Relaxed structures: Ta3Nb2C5

Biaxial strain was applied to Ta3Nb2C5 in the (001) plane. Positive strain is tensile. Indices refer to the conventional cell of the ordered crystal (C2/m). On the cubic axes of the simpler crystal in which Nb and Ta aren't told apart, (001) is of the type {311}. The atoms and the rest of the lattice relaxed, so that the only stress is the imposed one.

Ta3Nb2C5 (C2/m), relaxed in PBE (VASP):
{"group": "C2/m", "cell": {"a": 10.518, "b": 3.166, "c": 7.762, "beta": 119.53}, "sites": [["C", "2d", 0, 0.5, 0.5], ["C", "4i", 0.0976, 0, 0.8992], ["C", "4i", 0.1993, 0.5, 0.3016], ["Nb", "4i", 0.2013, 0.5, 0.8034], ["Ta", "2b", 0, 0.5, 0], ["Ta", "4i", 0.0987, 0, 0.4006]]}

Ta3Nb2C5 (C2/m), -2.4% biaxial strain in the (001) plane, relaxed in PBE (VASP):
{"group": "C2/m", "cell": {"a": 10.265, "b": 3.09, "c": 7.838, "beta": 119.11}, "sites": [["C", "2d", 0, 0.5, 0.5], ["C", "4i", 0.0981, 0, 0.8991], ["C", "4i", 0.1995, 0.5, 0.3013], ["Nb", "4i", 0.2013, 0.5, 0.8027], ["Ta", "2b", 0, 0.5, 0], ["Ta", "4i", 0.0989, 0, 0.4]]}

Ta3Nb2C5 (C2/m), -1.2% biaxial strain in the (001) plane, relaxed in PBE (VASP):
{"group": "C2/m", "cell": {"a": 10.392, "b": 3.128, "c": 7.798, "beta": 119.31}, "sites": [["C", "2d", 0, 0.5, 0.5], ["C", "4i", 0.0979, 0, 0.8992], ["C", "4i", 0.1994, 0.5, 0.3014], ["Nb", "4i", 0.2013, 0.5, 0.803], ["Ta", "2b", 0, 0.5, 0], ["Ta", "4i", 0.0988, 0, 0.4003]]}

Ta3Nb2C5 (C2/m), +1.2% biaxial strain in the (001) plane, relaxed in PBE (VASP):
{"group": "C2/m", "cell": {"a": 10.644, "b": 3.204, "c": 7.733, "beta": 119.78}, "sites": [["C", "2d", 0, 0.5, 0.5], ["C", "4i", 0.0973, 0, 0.8993], ["C", "4i", 0.1991, 0.5, 0.3017], ["Nb", "4i", 0.2013, 0.5, 0.8039], ["Ta", "2b", 0, 0.5, 0], ["Ta", "4i", 0.0987, 0, 0.4009]]}

Ta3Nb2C5 (C2/m), +2.4% biaxial strain in the (001) plane, relaxed in PBE (VASP):
{"group": "C2/m", "cell": {"a": 10.77, "b": 3.242, "c": 7.708, "beta": 120.06}, "sites": [["C", "2d", 0, 0.5, 0.5], ["C", "4i", 0.097, 0, 0.8994], ["C", "4i", 0.199, 0.5, 0.3019], ["Nb", "4i", 0.2012, 0.5, 0.8045], ["Ta", "2b", 0, 0.5, 0], ["Ta", "4i", 0.0985, 0, 0.4015]]}

Ta3Nb2C5 (C2/m), +2.4% biaxial strain in the (001) plane, other dimensions held, relaxed in PBE (VASP):
{"group": "C2/m", "cell": {"a": 10.77, "b": 3.242, "c": 7.808, "beta": 120.12}, "sites": [["C", "2d", 0, 0.5, 0.5], ["C", "4i", 0.097, 0, 0.8994], ["C", "4i", 0.199, 0.5, 0.302], ["Nb", "4i", 0.2013, 0.5, 0.8046], ["Ta", "2b", 0, 0.5, 0], ["Ta", "4i", 0.0983, 0, 0.4012]]}
